Relaxed structures: Na2TaNbO6

A uniaxial stress strained Na2TaNbO6 along [0001]. Positive strain is tensile. The atoms and the rest of the lattice relaxed, so that the only stress is the imposed one.

Na2TaNbO6 (R-3), -1% uniaxial strain along [0001], relaxed in PBE (Quantum ESPRESSO):
{"group": "R-3", "cell": {"a": 5.563, "c": 13.583}, "sites": [["Na", "6c", 0, 0, 0.25], ["Nb", "3a", 0, 0, 0], ["O", "18f", 0.0002, 0.4398, 0.7499], ["Ta", "3b", 0, 0, 0.5]]}

Na2TaNbO6 (R-3), -2% uniaxial strain along [0001], relaxed in PBE (Quantum ESPRESSO):
{"group": "R-3", "cell": {"a": 5.578, "c": 13.445}, "sites": [["Na", "6c", 0, 0, 0.2499], ["Nb", "3a", 0, 0, 0], ["O", "18f", 0.0002, 0.4388, 0.7499], ["Ta", "3b", 0, 0, 0.5]]}

Na2TaNbO6 (R-3), -3% uniaxial strain along [0001], relaxed in PBE (Quantum ESPRESSO):
{"group": "R-3", "cell": {"a": 5.592, "c": 13.308}, "sites": [["Na", "6c", 0, 0, 0.2498], ["Nb", "3a", 0, 0, 0], ["O", "18f", 0.0002, 0.4378, 0.7499], ["Ta", "3b", 0, 0, 0.5]]}

Na2TaNbO6 (R-3), -3% uniaxial strain along [0001], other dimensions held, relaxed in PBE (Quantum ESPRESSO):
{"group": "R-3", "cell": {"a": 5.549, "c": 13.308}, "sites": [["Na", "6c", 0, 0, 0.2498], ["Nb", "3a", 0, 0, 0], ["O", "18f", 0.0002, 0.4328, 0.7499], ["Ta", "3b", 0, 0, 0.5]]}
